Relaxed structures: MgCd2Sn2Se5

Films of MgCd2Sn2Se5 with (11-20) faces were cut to different thicknesses. Each has the bulk's composition, and bare surfaces. The in-plane lattice was held at the bulk's, and all atoms relaxed.

The (11-20) surface of MgCd2Sn2Se5 (R3m), 4.1 Å film, relaxed in PBEsol:
20
Lattice="16.7311 -0.0003 0 -0.9805 6.9471 0 0 0 15.0252" pbc="T T F"
Se 10.718 3.737 6.019
Se 8.206 0.054 6.261
Sn -0.352 3.099 6.445
Sn 2.777 5.865 6.401
Se 4.513 3.452 6.476
Se 14.223 6.238 6.468
Se 1.593 1.141 6.891
Cd 12.952 4.049 7.137
Mg 6.516 1.74 7.345
Cd 9.242 5.36 7.458
Cd 9.732 1.886 7.567
Mg 6.026 5.213 7.681
Cd 13.442 0.575 7.888
Se 1.102 4.614 8.134
Se 4.023 6.926 8.549
Sn 3.267 2.391 8.624
Se 14.713 2.765 8.557
Sn -0.843 6.573 8.58
Se 7.716 3.528 8.764
Se 11.208 0.263 9.006

The (11-20) surface of MgCd2Sn2Se5 (R3m), 6.1 Å film, relaxed in PBEsol:
30
Lattice="16.7311 -0.0003 0 -0.9805 6.9471 0 0 0 17.0504" pbc="T T F"
Sn 2.853 5.642 6.32
Sn -0.127 3.465 6.407
Se 1.435 1.425 6.498
Se 13.704 6.118 6.458
Se 11.219 2.943 6.62
Se 4.756 3.824 6.606
Se 7.289 6.845 6.552
Cd 13.063 1.114 6.698
Cd 9.29 4.969 6.733
Mg 6.518 1.757 6.893
Sn 16.33 0.1 8.525
Se 4.974 0.277 8.525
Cd 9.775 1.438 8.525
Sn 2.998 2.498 8.525
Se 14.919 2.597 8.525
Se 7.805 3.397 8.525
Cd 12.629 4.487 8.525
Se 1.28 4.855 8.525
Mg 6.07 5.44 8.525
Se 10.621 6.38 8.525
Mg 6.518 1.757 10.157
Cd 9.29 4.969 10.317
Cd 13.063 1.114 10.352
Se 11.219 2.943 10.431
Se 4.756 3.824 10.445
Se 7.289 6.845 10.498
Se 1.435 1.425 10.552
Sn -0.127 3.465 10.643
Se 13.704 6.118 10.593
Sn 2.853 5.642 10.731

The (11-20) surface of MgCd2Sn2Se5 (R3m), 8.1 Å film, relaxed in PBEsol:
40
Lattice="16.7311 -0.0003 0 -0.9805 6.9471 0 0 0 19.0755" pbc="T T F"
Se 1.493 1.395 6.072
Sn 16.237 3.45 6.244
Se 13.992 6.146 6.17
Sn 2.626 6.12 6.306
Se 11.145 2.873 6.358
Se 4.724 3.76 6.461
Se 7.434 6.818 6.484
Cd 13.123 0.954 7.033
Mg 6.544 1.838 7.079
Cd 9.308 4.86 7.092
Cd 12.756 4.432 7.768
Sn 16.675 0.173 8.041
Se 0.976 4.872 8.044
Sn 2.961 2.58 8.141
Mg 6.017 5.352 8.117
Cd 9.867 1.377 8.182
Se 4.982 0.28 8.392
Se 14.735 2.589 8.365
Se 7.79 3.352 8.737
Se 10.854 6.247 8.732
Se 11.345 2.773 10.344
Se 7.299 6.825 10.339
Se 4.492 3.753 10.684
Se 14.245 6.063 10.71
Cd 9.377 4.851 10.893
Sn 2.47 6.053 10.934
Se 1.466 1.398 11.031
Mg 6.507 1.878 10.959
Sn 16.185 3.647 11.035
Cd 13.246 0.959 11.307
Cd 9.798 1.386 11.984
Cd 12.633 4.427 12.042
Mg 6.054 5.312 11.997
Se 5.214 0.286 12.614
Se 7.924 3.344 12.591
Se 10.655 6.346 12.717
Sn 3.116 2.646 12.769
Sn 15.747 6.924 12.832
Se 14.482 2.672 12.906
Se 1.003 4.868 13.004
